Relaxed structures: In3GaAlAs5

Films of In3GaAlAs5 with (11-20) faces were cut to different thicknesses. Each has the bulk's composition, and bare surfaces. Indices refer to the conventional cell of the ordered crystal (R3m). The in-plane lattice was held at the bulk's, and all atoms relaxed.

The (11-20) surface of In3GaAlAs5 (R3m), 4.2 Å film, relaxed in PBEsol (VASP):
20
Lattice="17.2926 0 0 -1.0145 7.1834 0 0 0 15.0944" pbc="T T F"
As 6.806 1.947 6.133
As -0.273 3.488 6.16
As 9.944 4.942 6.161
As 13.795 0.525 6.364
As 2.566 6.231 6.376
In 9.082 2.697 7.203
Ga 1.826 4.066 7.243
In 16.125 1.302 7.278
Al 12.033 5.554 7.264
In 4.91 6.96 7.306
Al 12.54 1.962 7.83
In 5.417 3.368 7.788
In 15.617 4.894 7.817
Ga 2.334 0.474 7.851
In 8.575 6.289 7.892
As 3.073 2.639 8.718
As 13.288 4.117 8.73
As 10.451 1.351 8.934
As -0.78 7.08 8.934
As 6.299 5.539 8.962

The (11-20) surface of In3GaAlAs5 (R3m), 6.3 Å film, relaxed in PBEsol (VASP):
30
Lattice="17.2926 0 0 -1.0145 7.1834 0 0 0 17.1887" pbc="T T F"
As 6.559 2.209 6.162
As -0.426 3.665 6.192
As 9.828 5.121 6.178
As 13.605 0.692 6.376
As 2.383 6.39 6.377
In 16.118 1.251 6.849
In 9.053 2.703 6.794
In 4.904 6.955 6.844
Ga 1.832 4.08 6.987
Al 12.074 5.562 6.996
Ga 2.699 0.13 8.594
As 10.42 1.351 8.594
Al 12.891 1.591 8.594
As 3.067 2.652 8.594
In 5.734 3 8.594
As 13.299 4.11 8.594
In 15.961 4.479 8.594
As 6.323 5.585 8.594
In 8.971 5.928 8.594
As -0.783 7.057 8.594
Ga 1.832 4.08 10.202
Al 12.074 5.562 10.193
In 16.118 1.251 10.34
In 4.904 6.955 10.345
In 9.053 2.703 10.395
As 13.605 0.692 10.813
As 2.383 6.39 10.812
As 6.559 2.209 11.027
As -0.426 3.665 10.997
As 9.828 5.121 11.011

The (11-20) surface of In3GaAlAs5 (R3m), 8.4 Å film, relaxed in PBEsol (VASP):
40
Lattice="17.2926 0 0 -1.0145 7.1834 0 0 0 19.2831" pbc="T T F"
As 6.606 2.184 6.078
As -0.403 3.641 6.125
As 9.827 5.111 6.112
As 13.626 0.687 6.41
As 2.347 6.403 6.428
In 9.038 2.746 6.903
In 16.104 1.307 6.997
In 4.838 7.03 6.975
Ga 1.779 4.112 7.098
Al 11.997 5.603 7.112
In 5.662 3.099 8.378
In 15.854 4.568 8.385
In 8.832 6.02 8.392
Al 12.846 1.673 8.527
Ga 2.614 0.226 8.555
As 10.396 1.39 8.667
As 3.039 2.712 8.657
As 13.236 4.167 8.661
As 6.231 5.647 8.674
As -0.841 7.1 8.709
As 13.743 0.575 10.622
As 6.738 2.056 10.609
As -0.333 3.508 10.574
As 9.889 4.981 10.616
As 2.531 6.304 10.626
Ga 2.107 3.818 10.728
Al 12.339 5.265 10.756
In 16.361 0.976 10.898
In 9.339 2.428 10.891
In 5.155 6.691 10.905
Ga 2.286 0.52 12.185
Al 12.504 2.011 12.171
In 5.345 3.438 12.308
In 15.597 4.899 12.286
In 8.53 6.337 12.38
As 2.854 2.812 12.855
As 13.119 4.279 12.873
As 0.105 0.049 13.158
As 10.335 1.52 13.171
As 6.099 5.775 13.205
